Cubic Zn6InO8 from first principles

This crystal was derived from Cu6InO8 (Fm-3m) by replacing Cu by Zn.

Method
Structure relaxed by r2SCAN in the program VASP. Relaxed separately: PBEsol (VASP) and the machine-learned potential MACE-MPA-0.

Computing times, on virtual CPUs of a shared Intel Xeon server
Method | k-points | One run
r2SCAN (VASP) | 6×6×6 | 3.6 min on 6 CPUs
PBEsol (VASP) | 6×6×6 | 2.2 min on 2 CPUs
HSE06 (VASP) | 6×6×6 | 32 min on 16 CPUs
MACE-MPA-0 | n/a | under 1 s on 1 CPU
One run is the wall time to compute the 15-atom cell from scratch, at fixed geometry with those k-points, plus any analysis of its bands, orbitals and charges, which differs between methods. HSE06 (VASP) takes its exact exchange from every second k-point along each axis.

The density of states is a broadened average over interpolated bands, and can be 20% or more from the value at the Fermi level itself. A review of the runs doubts the density of states, as the average over energy may be far from the value at the Fermi level itself, and can even change the other way.

Structure
The crystal is cubic (Fm-3m). Its primitive cell in extended XYZ format, in Å:
15
Lattice="0 4.7159 4.7159 4.7159 0 4.7159 4.7159 4.7159 0" pbc="T T T"
O 1.327 1.327 1.327
O 8.105 8.105 8.105
O 8.105 6.043 6.043
O 1.327 3.389 3.389
O 3.389 3.389 1.327
O 6.043 6.043 8.105
O 6.043 8.105 6.043
O 3.389 1.327 3.389
Zn 0 2.358 2.358
Zn 2.358 4.716 2.358
Zn 4.716 2.358 2.358
Zn 2.358 0 2.358
Zn 2.358 2.358 4.716
Zn 2.358 2.358 0
In 0 0 0

Stability
At 0 K, MACE-MPA-0 finds no imaginary vibration at the zone centre.

Properties
Method | Formation energy (eV/atom) | Volume per atom (Å³) | Bulk modulus (GPa) | Density of states within 0.4 eV of E_F (states/eV per atom)
r2SCAN | −1.296 | 13.98 | n/a | 0.30
PBEsol | −1.158 | 13.98 | n/a | 0.32
MACE-MPA-0 | n/a | 14.47 | 101 | n/a

It has no band gap in r2SCAN, and the states at the Fermi level are mainly O p and Zn d. It has none in HSE06 either.